Relaxed structures: HfMnIr2

In HfMnIr2, every Mn atom was replaced by Al, Sc or Ga. Each began in the structure of HfMnIr2, and the atoms and the lattice relaxed within its symmetry.

HfMnIr2 (Fm-3m), spin-polarized, relaxed in r2SCAN (our DFT code):
{"group": "Fm-3m", "cell": {"a": 6.332}, "sites": [["Hf", "4a", 0, 0, 0], ["Ir", "8c", 0.25, 0.25, 0.25], ["Mn", "4b", 0, 0, 0.5]]}

HfMnIr2 (Fm-3m), spin-polarized, relaxed in PBEsol (our DFT code):
{"group": "Fm-3m", "cell": {"a": 6.278}, "sites": [["Hf", "4a", 0, 0, 0], ["Ir", "8c", 0.25, 0.25, 0.25], ["Mn", "4b", 0, 0, 0.5]]}

HfMnIr2 (Fm-3m), spin-polarized, relaxed in AM05 (VASP):
{"group": "Fm-3m", "cell": {"a": 6.26}, "sites": [["Hf", "4a", 0, 0, 0], ["Ir", "8c", 0.25, 0.25, 0.25], ["Mn", "4b", 0, 0, 0.5]]}

HfMnIr2 (Fm-3m), spin-polarized, relaxed in OFR2 (VASP):
{"group": "Fm-3m", "cell": {"a": 6.287}, "sites": [["Hf", "4a", 0, 0, 0], ["Ir", "8c", 0.25, 0.25, 0.25], ["Mn", "4b", 0, 0, 0.5]]}

HfMnIr2 (Fm-3m), spin-polarized, relaxed in r2SCAN+rVV10 (our DFT code):
{"group": "Fm-3m", "cell": {"a": 6.31}, "sites": [["Hf", "4a", 0, 0, 0], ["Ir", "8c", 0.25, 0.25, 0.25], ["Mn", "4b", 0, 0, 0.5]]}

HfMnIr2 (Fm-3m), spin-polarized, relaxed in HSE06 (our DFT code):
{"group": "Fm-3m", "cell": {"a": 6.338}, "sites": [["Hf", "4a", 0, 0, 0], ["Ir", "8c", 0.25, 0.25, 0.25], ["Mn", "4b", 0, 0, 0.5]]}

HfMnIr2 (Fm-3m), spin-polarized, relaxed in HSE03 (our DFT code):
{"group": "Fm-3m", "cell": {"a": 6.342}, "sites": [["Hf", "4a", 0, 0, 0], ["Ir", "8c", 0.25, 0.25, 0.25], ["Mn", "4b", 0, 0, 0.5]]}

HfAlIr2 (Fm-3m), unstable to distortion according to a learned potential, relaxed in r2SCAN (our DFT code):
{"group": "Fm-3m", "cell": {"a": 6.304}, "sites": [["Al", "4b", 0, 0, 0.5], ["Hf", "4a", 0, 0, 0], ["Ir", "8c", 0.25, 0.25, 0.25]]}

HfAlIr2 (Fm-3m), unstable to distortion according to a learned potential, relaxed in AM05 (VASP):
{"group": "Fm-3m", "cell": {"a": 6.266}, "sites": [["Al", "4b", 0, 0, 0.5], ["Hf", "4a", 0, 0, 0], ["Ir", "8c", 0.25, 0.25, 0.25]]}

HfAlIr2 (Fm-3m), unstable to distortion according to a learned potential, relaxed in OFR2 (VASP):
{"group": "Fm-3m", "cell": {"a": 6.277}, "sites": [["Al", "4b", 0, 0, 0.5], ["Hf", "4a", 0, 0, 0], ["Ir", "8c", 0.25, 0.25, 0.25]]}

HfAlIr2 (Fm-3m), unstable to distortion according to a learned potential, relaxed in r2SCAN+rVV10 (our DFT code):
{"group": "Fm-3m", "cell": {"a": 6.287}, "sites": [["Al", "4b", 0, 0, 0.5], ["Hf", "4a", 0, 0, 0], ["Ir", "8c", 0.25, 0.25, 0.25]]}

HfAlIr2 (Fm-3m), unstable to distortion according to a learned potential, relaxed in HSE06 (our DFT code):
{"group": "Fm-3m", "cell": {"a": 6.294}, "sites": [["Al", "4b", 0, 0, 0.5], ["Hf", "4a", 0, 0, 0], ["Ir", "8c", 0.25, 0.25, 0.25]]}

HfAlIr2 (Fm-3m), unstable to distortion according to a learned potential, relaxed in HSE03 (our DFT code):
{"group": "Fm-3m", "cell": {"a": 6.298}, "sites": [["Al", "4b", 0, 0, 0.5], ["Hf", "4a", 0, 0, 0], ["Ir", "8c", 0.25, 0.25, 0.25]]}

HfScIr2 (Fm-3m), unstable to distortion according to a learned potential, relaxed in r2SCAN (our DFT code):
{"group": "Fm-3m", "cell": {"a": 6.488}, "sites": [["Hf", "4a", 0, 0, 0], ["Ir", "8c", 0.25, 0.25, 0.25], ["Sc", "4b", 0, 0, 0.5]]}

HfScIr2 (Fm-3m), unstable to distortion according to a learned potential, relaxed in AM05 (VASP):
{"group": "Fm-3m", "cell": {"a": 6.432}, "sites": [["Hf", "4a", 0, 0, 0], ["Ir", "8c", 0.25, 0.25, 0.25], ["Sc", "4b", 0, 0, 0.5]]}

HfScIr2 (Fm-3m), unstable to distortion according to a learned potential, relaxed in OFR2 (VASP):
{"group": "Fm-3m", "cell": {"a": 6.454}, "sites": [["Hf", "4a", 0, 0, 0], ["Ir", "8c", 0.25, 0.25, 0.25], ["Sc", "4b", 0, 0, 0.5]]}

HfScIr2 (Fm-3m), unstable to distortion according to a learned potential, relaxed in r2SCAN+rVV10 (our DFT code):
{"group": "Fm-3m", "cell": {"a": 6.466}, "sites": [["Hf", "4a", 0, 0, 0], ["Ir", "8c", 0.25, 0.25, 0.25], ["Sc", "4b", 0, 0, 0.5]]}

HfScIr2 (Fm-3m), unstable to distortion according to a learned potential, relaxed in HSE06 (our DFT code):
{"group": "Fm-3m", "cell": {"a": 6.481}, "sites": [["Hf", "4a", 0, 0, 0], ["Ir", "8c", 0.25, 0.25, 0.25], ["Sc", "4b", 0, 0, 0.5]]}

HfScIr2 (Fm-3m), unstable to distortion according to a learned potential, relaxed in HSE03 (our DFT code):
{"group": "Fm-3m", "cell": {"a": 6.483}, "sites": [["Hf", "4a", 0, 0, 0], ["Ir", "8c", 0.25, 0.25, 0.25], ["Sc", "4b", 0, 0, 0.5]]}

HfGaIr2 (Fm-3m), unstable to distortion according to a learned potential, relaxed in r2SCAN (our DFT code):
{"group": "Fm-3m", "cell": {"a": 6.312}, "sites": [["Ga", "4b", 0, 0, 0.5], ["Hf", "4a", 0, 0, 0], ["Ir", "8c", 0.25, 0.25, 0.25]]}

HfGaIr2 (Fm-3m), unstable to distortion according to a learned potential, relaxed in PBEsol (our DFT code):
{"group": "Fm-3m", "cell": {"a": 6.287}, "sites": [["Ga", "4b", 0, 0, 0.5], ["Hf", "4a", 0, 0, 0], ["Ir", "8c", 0.25, 0.25, 0.25]]}

HfGaIr2 (Fm-3m), unstable to distortion according to a learned potential, relaxed in AM05 (VASP):
{"group": "Fm-3m", "cell": {"a": 6.27}, "sites": [["Ga", "4b", 0, 0, 0.5], ["Hf", "4a", 0, 0, 0], ["Ir", "8c", 0.25, 0.25, 0.25]]}

HfGaIr2 (Fm-3m), unstable to distortion according to a learned potential, relaxed in OFR2 (VASP):
{"group": "Fm-3m", "cell": {"a": 6.281}, "sites": [["Ga", "4b", 0, 0, 0.5], ["Hf", "4a", 0, 0, 0], ["Ir", "8c", 0.25, 0.25, 0.25]]}

HfGaIr2 (Fm-3m), unstable to distortion according to a learned potential, relaxed in r2SCAN+rVV10 (our DFT code):
{"group": "Fm-3m", "cell": {"a": 6.291}, "sites": [["Ga", "4b", 0, 0, 0.5], ["Hf", "4a", 0, 0, 0], ["Ir", "8c", 0.25, 0.25, 0.25]]}

HfGaIr2 (Fm-3m), unstable to distortion according to a learned potential, relaxed in HSE06 (our DFT code):
{"group": "Fm-3m", "cell": {"a": 6.305}, "sites": [["Ga", "4b", 0, 0, 0.5], ["Hf", "4a", 0, 0, 0], ["Ir", "8c", 0.25, 0.25, 0.25]]}

HfGaIr2 (Fm-3m), unstable to distortion according to a learned potential, relaxed in HSE03 (our DFT code):
{"group": "Fm-3m", "cell": {"a": 6.31}, "sites": [["Ga", "4b", 0, 0, 0.5], ["Hf", "4a", 0, 0, 0], ["Ir", "8c", 0.25, 0.25, 0.25]]}

HfGaIr2 (Fm-3m), held on the lattice of HfMnIr2, relaxed in r2SCAN (our DFT code):
{"group": "Fm-3m", "cell": {"a": 6.332}, "sites": [["Ga", "4b", 0, 0, 0.5], ["Hf", "4a", 0, 0, 0], ["Ir", "8c", 0.25, 0.25, 0.25]]}

HfGaIr2 (Fm-3m), held on the lattice of HfMnIr2, relaxed in PBEsol (our DFT code):
{"group": "Fm-3m", "cell": {"a": 6.278}, "sites": [["Ga", "4b", 0, 0, 0.5], ["Hf", "4a", 0, 0, 0], ["Ir", "8c", 0.25, 0.25, 0.25]]}

HfGaIr2 (Fm-3m), held on the lattice of HfMnIr2, relaxed in AM05 (VASP):
{"group": "Fm-3m", "cell": {"a": 6.261}, "sites": [["Ga", "4b", 0, 0, 0.5], ["Hf", "4a", 0, 0, 0], ["Ir", "8c", 0.25, 0.25, 0.25]]}

HfGaIr2 (Fm-3m), held on the lattice of HfMnIr2, relaxed in OFR2 (VASP):
{"group": "Fm-3m", "cell": {"a": 6.287}, "sites": [["Ga", "4b", 0, 0, 0.5], ["Hf", "4a", 0, 0, 0], ["Ir", "8c", 0.25, 0.25, 0.25]]}

HfGaIr2 (Fm-3m), held on the lattice of HfMnIr2, relaxed in r2SCAN+rVV10 (our DFT code):
{"group": "Fm-3m", "cell": {"a": 6.31}, "sites": [["Ga", "4b", 0, 0, 0.5], ["Hf", "4a", 0, 0, 0], ["Ir", "8c", 0.25, 0.25, 0.25]]}

HfGaIr2 (Fm-3m), held on the lattice of HfMnIr2, relaxed in HSE06 (our DFT code):
{"group": "Fm-3m", "cell": {"a": 6.338}, "sites": [["Ga", "4b", 0, 0, 0.5], ["Hf", "4a", 0, 0, 0], ["Ir", "8c", 0.25, 0.25, 0.25]]}

HfGaIr2 (Fm-3m), held on the lattice of HfMnIr2, relaxed in HSE03 (our DFT code):
{"group": "Fm-3m", "cell": {"a": 6.342}, "sites": [["Ga", "4b", 0, 0, 0.5], ["Hf", "4a", 0, 0, 0], ["Ir", "8c", 0.25, 0.25, 0.25]]}
